Relaxed structures: SiC

In SiC, every Si atom was replaced by Ge or Sn. Each began in the structure of SiC, and the atoms and the lattice relaxed within its symmetry.

GeC (P63mc), relaxed in PBEsol (VASP):
{"group": "P6_3mc", "cell": {"a": 3.222, "c": 10.564}, "sites": [["C", "2a", 0, 0, 0.0006], ["C", "2b", "1/3", "2/3", 0.2499], ["Ge", "2a", 0, 0, 0.1876], ["Ge", "2b", "1/3", "2/3", 0.4379]]}

GeC (P63mc), relaxed in LDA (CP2K):
{"group": "P6_3mc", "cell": {"a": 3.18, "c": 10.437}, "sites": [["C", "2a", 0, 0, 0.0007], ["C", "2b", "1/3", "2/3", 0.2499], ["Ge", "2a", 0, 0, 0.1875], ["Ge", "2b", "1/3", "2/3", 0.4379]]}

SnC (P63mc), relaxed in r2SCAN (GPAW):
{"group": "P6_3mc", "cell": {"a": 3.559, "c": 11.639}, "sites": [["C", "2a", 0, 0, 0.0004], ["C", "2b", "1/3", "2/3", 0.25], ["Sn", "2a", 0, 0, 0.1878], ["Sn", "2b", "1/3", "2/3", 0.4378]]}

SnC (P63mc), relaxed in LDA (CP2K):
{"group": "P6_3mc", "cell": {"a": 3.502, "c": 11.466}, "sites": [["C", "2a", 0, 0, 0.0005], ["C", "2b", "1/3", "2/3", 0.25], ["Sn", "2a", 0, 0, 0.1877], ["Sn", "2b", "1/3", "2/3", 0.4378]]}

GeC (P63mc), held on the lattice of SiC, relaxed in PBEsol (VASP):
{"group": "P6_3mc", "cell": {"a": 3.08, "c": 10.081}, "sites": [["C", "2a", 0, 0, 0.0006], ["C", "2b", "1/3", "2/3", 0.25], ["Ge", "2a", 0, 0, 0.1876], ["Ge", "2b", "1/3", "2/3", 0.4378]]}

GeC (P63mc), held on the lattice of SiC, relaxed in LDA (CP2K):
{"group": "P6_3mc", "cell": {"a": 3.051, "c": 9.996}, "sites": [["C", "2a", 0, 0, 0.0007], ["C", "2b", "1/3", "2/3", 0.25], ["Ge", "2a", 0, 0, 0.1875], ["Ge", "2b", "1/3", "2/3", 0.4378]]}
